Crystal record: Ti5WRu6 (Immm)

The starting structure is a calculated one from the Alexandria database (agm006131479).

Our DFT code relaxed the cell in r2SCAN, with our DFT code's soft PAW datasets, plane waves to 500 eV, Gaussian smearing of 0.1 eV. That geometry also served for the hybrid HSE06 (our DFT code). A copy was also relaxed with PBEsol (our DFT code) and the machine-learned potential PET-OMat-S.

Computing times, on virtual CPUs of a shared AMD EPYC server
Method | k-points | One run
r2SCAN (our DFT code) | 8×8×8 | 2.1 min on 2 CPUs
r2SCAN (VASP) | 8×8×8 | not given
PBEsol (our DFT code) | 8×8×8 | 92 s on 1 CPU
r2SCAN+SOC (our DFT code) | 8×8×8 | 1.7 min on 4 CPUs
HSE06 (our DFT code) | 8×8×8 | 73 s on 16 CPUs
PET-OMat-S | n/a | under 1 s on 1 CPU
One run is the wall time to compute the 12-atom cell from scratch, at fixed geometry with those k-points, plus any analysis of its bands, orbitals and charges, which differs between methods.

HSE06 tends to make a metal's bands too wide and its moments too large, so a GGA is often nearer to measurement. The density of states is a broadened average over interpolated bands, and can be 20% or more from the value at the Fermi level itself.

{"space_group": "Immm (No. 71)", "abc_angstrom": [4.342, 6.142, 13.021], "angles": [90, 90, 90], "sites": [["Ti", "2a", 0, 0, 0], ["Ti", "4i", 0, 0, 0.3354], ["Ti", "4j", 0.5, 0, 0.1683], ["Ru", "4h", 0.5, 0.2475, 0], ["Ru", "8l", 0, 0.249, 0.1666], ["W", "2d", 0, 0.5, 0]]}

At 0 K, PBEsol finds no imaginary vibration at the zone centre.

Property | r2SCAN | HSE06 | PBEsol | PET-OMat-S
Formation energy (eV/atom) | −0.661 | n/a | −0.585 | −0.576
Volume per atom (Å³) | 14.47 | n/a | 14.21 | 14.69
Bulk modulus (GPa) | n/a | n/a | 248 | 218
Density of states within 0.4 eV of E_F (states/eV per atom) | 0.69 | 0.39 | 0.76 | n/a
Shear modulus (GPa) | n/a | n/a | 109 | 99
Debye temperature from elasticity (K) | n/a | n/a | 453 | 434
Highest phonon at Γ (cm⁻¹) | n/a | n/a | 318 | 301

It has no band gap in r2SCAN, and the states at the Fermi level are mainly Ti d and Ru d. It has none in HSE06 either.